Relaxed structures: Y2Te3

Films of Y2Te3 with (001) faces were cut to different thicknesses. Each has the bulk's composition, and bare surfaces. The in-plane lattice was held at the bulk's, and all atoms relaxed.

Y2Te3 (Fddd), relaxed in HSE06:
{"group": "Fddd", "origin": 2, "cell": {"a": 8.752, "b": 12.307, "c": 26.114}, "sites": [["Te", "16e", 0.124, 0.375, 0.875], ["Te", "32h", 0.1215, 0.3744, 0.7073], ["Y", "16g", 0.125, 0.125, 0.3739], ["Y", "16g", 0.125, 0.125, 0.542]]}

Y2Te3 (Fddd), relaxed in PBEsol:
{"group": "Fddd", "origin": 2, "cell": {"a": 8.587, "b": 12.121, "c": 25.704}, "sites": [["Te", "16e", 0.1198, 0.375, 0.875], ["Te", "32h", 0.1242, 0.3734, 0.7086], ["Y", "16g", 0.125, 0.125, 0.0423], ["Y", "16g", 0.125, 0.125, 0.375]]}

The (001) surface of Y2Te3 (Fddd), 6.4 Å film, relaxed in HSE06:
10
Lattice="7.5513 0.0139 0 -2.4914 7.1285 0 0 0 17.2976" pbc="T T F"
Te 1.393 1.695 6.455
Te 3.667 5.447 6.455
Y 3.776 0.007 6.743
Y 0 0 8.649
Te 5.105 1.884 8.649
Y 2.53 3.571 8.649
Te -0.045 5.259 8.649
Y 3.776 0.007 10.555
Te 1.393 1.695 10.842
Te 3.667 5.447 10.842

The (001) surface of Y2Te3 (Fddd), 6.4 Å film, relaxed in PBEsol:
10
Lattice="7.4273 0 0 -2.4634 7.0068 0 0 0 17.2976" pbc="T T F"
Te 1.346 1.677 6.461
Te 3.617 5.33 6.461
Y 3.714 0 6.759
Y 0 0 8.649
Te 5.039 1.871 8.649
Y 2.482 3.503 8.649
Te -0.075 5.136 8.649
Y 3.714 0 10.539
Te 1.346 1.677 10.836
Te 3.617 5.33 10.836

The (001) surface of Y2Te3 (Fddd), 6.4 Å film, relaxed in r2SCAN:
10
Lattice="7.5677 0.011 0 -2.4996 7.143 0 0 0 17.2976" pbc="T T F"
Te 1.394 1.699 6.45
Te 3.675 5.455 6.45
Y 3.784 0.005 6.732
Y 0 0 8.649
Te 5.113 1.882 8.649
Y 2.534 3.577 8.649
Te -0.045 5.272 8.649
Y 3.784 0.005 10.565
Te 1.394 1.699 10.848
Te 3.675 5.455 10.848

The (001) surface of Y2Te3 (Fddd), 12.9 Å film, relaxed in HSE06:
20
Lattice="7.5513 0.0139 0 -2.4914 7.1285 0 0 0 23.7235" pbc="T T F"
Te 1.412 1.698 6.356
Te 3.647 5.444 6.356
Y 3.776 0.007 6.818
Y 0 0 8.478
Y 2.53 3.571 8.497
Te 5.067 1.85 8.706
Te -0.007 5.292 8.706
Te 1.264 1.765 10.701
Te 3.796 5.378 10.701
Y 3.776 0.007 10.893
Y 0 0 12.83
Te 5.04 1.772 13.022
Te 0.02 5.371 13.022
Te 1.291 1.844 15.017
Te 3.769 5.299 15.017
Y 3.776 0.007 15.245
Y -1.246 3.564 15.227
Y 0 0 16.905
Te 5.188 1.705 17.367
Te -0.128 5.437 17.367

The (001) surface of Y2Te3 (Fddd), 12.9 Å film, relaxed in PBEsol:
20
Lattice="7.4273 0 0 -2.4634 7.0068 0 0 0 23.7235" pbc="T T F"
Te 1.361 1.671 6.417
Te 3.603 5.336 6.417
Y 3.714 0 6.88
Y 0 0 8.549
Y 2.482 3.503 8.543
Te 5.008 1.842 8.748
Te -0.044 5.165 8.748
Te 1.231 1.777 10.753
Te 3.733 5.23 10.753
Y 3.714 0 10.896
Y 0 0 12.827
Te 4.945 1.777 12.971
Te 0.019 5.23 12.971
Te 1.294 1.842 14.976
Te 3.669 5.165 14.976
Y 3.714 0 15.174
Y -1.232 3.503 15.181
Y 0 0 16.844
Te 5.075 1.671 17.306
Te -0.111 5.336 17.306

The (001) surface of Y2Te3 (Fddd), 12.9 Å film, relaxed in r2SCAN:
20
Lattice="7.5677 0.011 0 -2.4996 7.143 0 0 0 23.7235" pbc="T T F"
Te 1.411 1.703 6.345
Te 3.657 5.451 6.345
Y 3.784 0.005 6.793
Y 0 0 8.471
Y 2.534 3.577 8.49
Te 5.077 1.85 8.688
Te -0.009 5.304 8.688
Te 1.267 1.77 10.703
Te 3.801 5.384 10.703
Y 3.784 0.005 10.89
Y 0 0 12.834
Te 5.051 1.775 13.02
Te 0.017 5.379 13.02
Te 1.293 1.844 15.035
Te 3.775 5.31 15.035
Y -1.25 3.572 15.234
Y 3.784 0.005 15.253
Y 0 0 16.931
Te 5.195 1.708 17.379
Te -0.127 5.446 17.379

The (001) surface of Y2Te3 (Fddd), 19.3 Å film, relaxed in HSE06:
30
Lattice="7.5513 0.0139 0 -2.4914 7.1285 0 0 0 30.1494" pbc="T T F"
Te 1.412 1.702 6.311
Te 3.648 5.441 6.311
Y 3.776 0.007 6.748
Y 0 0 8.437
Y 2.53 3.571 8.461
Te 5.071 1.855 8.635
Te -0.011 5.287 8.635
Te 1.262 1.754 10.661
Te 3.798 5.388 10.661
Y 3.776 0.007 10.788
Y 0 0 12.867
Te 5.029 1.776 12.929
Te 0.031 5.366 12.929
Y -1.246 3.564 15.05
Y 3.776 0.007 15.099
Te 1.248 1.761 15.075
Te 3.812 5.381 15.075
Te 5.052 1.809 17.22
Te 0.008 5.333 17.22
Y 0 0 17.282
Y -1.246 3.564 19.361
Te 1.236 1.773 19.488
Te 3.824 5.37 19.488
Te 4.991 1.743 21.514
Te 0.069 5.399 21.514
Y 0 0 21.713
Y 2.53 3.571 21.688
Y -1.246 3.564 23.402
Te 1.137 1.896 23.838
Te 3.923 5.246 23.838

The (001) surface of Y2Te3 (Fddd), 19.3 Å film, relaxed in PBEsol:
30
Lattice="7.4273 0 0 -2.4634 7.0068 0 0 0 30.1494" pbc="T T F"
Te 1.362 1.674 6.42
Te 3.602 5.333 6.42
Y 3.714 0 6.862
Y 0 0 8.556
Y 2.482 3.503 8.556
Te 5.012 1.847 8.731
Te -0.048 5.16 8.731
Y 3.714 0 10.846
Te 1.229 1.764 10.76
Te 3.735 5.243 10.76
Y 0 0 12.91
Te 4.942 1.783 12.929
Te 0.022 5.224 12.929
Y 3.714 0 15.072
Te 1.254 1.771 15.075
Y -1.232 3.503 15.077
Te 3.709 5.236 15.075
Y 0 0 17.24
Te 4.921 1.754 17.22
Te 0.043 5.253 17.22
Y -1.232 3.503 19.304
Te 1.256 1.745 19.389
Te 3.708 5.262 19.389
Te 4.884 1.666 21.419
Te 0.08 5.341 21.419
Y 0 0 21.594
Y 2.482 3.503 21.593
Y -1.232 3.503 23.287
Te 1.128 1.84 23.73
Te 3.836 5.167 23.73

The (001) surface of Y2Te3 (Fddd), 19.3 Å film, relaxed in r2SCAN:
30
Lattice="7.5677 0.011 0 -2.4996 7.143 0 0 0 30.1494" pbc="T T F"
Te 1.411 1.705 6.289
Te 3.658 5.449 6.289
Y 3.784 0.005 6.714
Y 0 0 8.419
Y 2.534 3.577 8.442
Te 5.08 1.854 8.609
Te -0.012 5.3 8.609
Te 1.265 1.76 10.652
Te 3.803 5.394 10.652
Y 3.784 0.005 10.777
Y 0 0 12.859
Te 5.04 1.779 12.921
Te 0.028 5.375 12.921
Y -1.25 3.572 15.049
Y 3.784 0.005 15.1
Te 1.251 1.765 15.075
Te 3.818 5.389 15.075
Te 5.061 1.809 17.229
Te 0.007 5.345 17.229
Y 0 0 17.291
Y -1.25 3.572 19.373
Te 1.241 1.777 19.498
Te 3.828 5.377 19.498
Te 5.004 1.746 21.54
Te 0.064 5.408 21.54
Y 0 0 21.73
Y 2.534 3.577 21.707
Y -1.25 3.572 23.435
Te 1.141 1.896 23.861
Te 3.927 5.258 23.861
